Relaxed structures: ZnHgIn2F10

In ZnHgIn2F10, every Zn atom was replaced by Mg, Ca or Cd. Each began in the structure of ZnHgIn2F10, and the atoms and the lattice relaxed within its symmetry.

ZnHgIn2F10 (P-1), relaxed in PBEsol:
{"group": "P-1", "cell": {"a": 5.192, "b": 5.802, "c": 7.746, "alpha": 110.75, "beta": 94.42, "gamma": 105.27}, "sites": [["F", "2i", 0.1439, 0.4143, 0.2589], ["F", "2i", 0.145, 0.8697, 0.2059], ["F", "2i", 0.2673, 0.3836, 0.612], ["F", "2i", 0.3138, 0.8536, 0.5549], ["F", "2i", 0.409, 0.2418, 0.9579], ["Hg", "1a", 0, 0, 0], ["In", "2i", 0.4583, 0.7456, 0.2804], ["Zn", "1g", 0, 0.5, 0.5]]}

MgHgIn2F10 (P-1), relaxed in r2SCAN:
{"group": "P-1", "cell": {"a": 5.061, "b": 5.77, "c": 7.684, "alpha": 68.62, "beta": 74.19, "gamma": 74.91}, "sites": [["F", "2i", 0.1285, 0.3508, 0.7945], ["F", "2i", 0.1381, 0.8511, 0.7397], ["F", "2i", 0.2693, 0.2248, 0.392], ["F", "2i", 0.3101, 0.7056, 0.4408], ["F", "2i", 0.4278, 0.7205, 0.0275], ["Hg", "1a", 0, 0, 0], ["In", "2i", 0.4581, 0.5353, 0.7265], ["Mg", "1b", 0, 0, 0.5]]}

CdHgIn2F10 (P-1), relaxed in r2SCAN:
{"group": "P-1", "cell": {"a": 5.263, "b": 5.79, "c": 7.839, "alpha": 70.74, "beta": 76.71, "gamma": 77.59}, "sites": [["Cd", "1b", 0, 0, 0.5], ["F", "2i", 0.1284, 0.7934, 0.7713], ["F", "2i", 0.1642, 0.2934, 0.7743], ["F", "2i", 0.3088, 0.6763, 0.4554], ["F", "2i", 0.316, 0.2188, 0.3678], ["F", "2i", 0.4003, 0.7169, 0.0524], ["Hg", "1a", 0, 0, 0], ["In", "2i", 0.4456, 0.5187, 0.727]]}

CdHgIn2F10 (P-1), held on the lattice of ZnHgIn2F10, relaxed in PBEsol:
{"group": "P-1", "cell": {"a": 5.192, "b": 5.802, "c": 7.747, "alpha": 110.76, "beta": 94.41, "gamma": 105.26}, "sites": [["Cd", "1g", 0, 0.5, 0.5], ["F", "2i", 0.1051, 0.435, 0.2167], ["F", "2i", 0.1478, 0.933, 0.2361], ["F", "2i", 0.3098, 0.8662, 0.5507], ["F", "2i", 0.3233, 0.403, 0.624], ["F", "2i", 0.4339, 0.2324, 0.9687], ["Hg", "1a", 0, 0, 0], ["In", "2i", 0.4406, 0.7573, 0.269]]}

CdHgIn2F10 (P-1), held on the lattice of ZnHgIn2F10, relaxed in r2SCAN:
{"group": "P-1", "cell": {"a": 5.128, "b": 5.8, "c": 7.711, "alpha": 68.24, "beta": 74.69, "gamma": 75.39}, "sites": [["Cd", "1b", 0, 0, 0.5], ["F", "2i", 0.0921, 0.7717, 0.7894], ["F", "2i", 0.1483, 0.2999, 0.7593], ["F", "2i", 0.3052, 0.681, 0.4483], ["F", "2i", 0.3352, 0.2126, 0.3764], ["F", "2i", 0.4394, 0.734, 0.0257], ["Hg", "1a", 0, 0, 0], ["In", "2i", 0.4374, 0.5124, 0.7343]]}
